CaIn2Te2S2 (C2)

CaIn2Te2S2 was built from CaAl2Te4 (I422) by replacing Al by In, then replacing 50% of the Te by S in an ordered pattern.

Method
Structure relaxed by HSE06 in the program VASP. Relaxed separately: r2SCAN (VASP) and the machine-learned potential PET-MAD-S 1.6+D3(BJ).

Computing times, on virtual CPUs of a shared AMD EPYC server
Method | k-points | One run
HSE06 (VASP) | 3×3×3 | 9.2 min on 16 CPUs
r2SCAN (VASP) | 5×5×5 | 5.5 min on 2 CPUs
TPSS (VASP) | 5×5×5 | 6 min on 2 CPUs
DD-RSH-CAM (VASP) | 3×3×3 | 6.4 min on 16 CPUs
PET-MAD-S 1.6+D3(BJ) | n/a | under 1 s on 1 CPU
One run is the wall time to compute the 7-atom cell from scratch, at fixed geometry with those k-points, plus any analysis of its bands, orbitals and charges, which differs between methods. One run of DD-RSH-CAM (VASP) leaves out the run for its permittivity. Semilocal runs correct the energies, forces and stresses of HSE06 (VASP) for a coarse k-mesh, and a single run's time leaves them out.

Spin-orbit coupling is left out of the properties listed below, though the crystal holds Te. The formation energy's elemental references include the S8 molecule. The HSE06 k-mesh is coarse, which can put its gap about 0.05 eV off.

Properties
Property | Method and value
Band gap (eV) | HSE06 gives 2.45, r2SCAN gives 1.80
Formation energy (eV/atom) | HSE06 gives −0.873, r2SCAN gives −0.939, PET-MAD-S 1.6+D3(BJ) gives −0.979
Volume per atom (Å³) | HSE06 gives 31.65, r2SCAN gives 31.08, PET-MAD-S 1.6+D3(BJ) gives 28.85
Harmonic-mean electron mass (m_e) | r2SCAN gives 0.429
Harmonic-mean hole mass (m_e) | r2SCAN gives 1.23

In HSE06 the gap is indirect. PBEsol in the program VASP disagrees on the band gap, giving 1.02 eV.

Stability
At 0 K, PET-MAD-S 1.6+D3(BJ) finds it unstable against strain.

Structure
The crystal is monoclinic (C2). Its primitive cell in extended XYZ format, in Å:
7
Lattice="-6.6121 0.0299 0.4287 3.2582 -5.8783 -0.4948 1.3045 3.2019 5.7845" pbc="T T T"
In -2.515 1.534 3.268
In 2.302 -1.35 2.669
Ca 4.425 -2.595 5.13
S -3.35 -0.026 5.011
S 3.142 -3.701 2.842
Te -0.429 -1.781 2.599
Te -3.483 0.228 0.96

In has 2 S at 2.48 to 2.50 and 2 Te at 2.77 to 2.82 Å.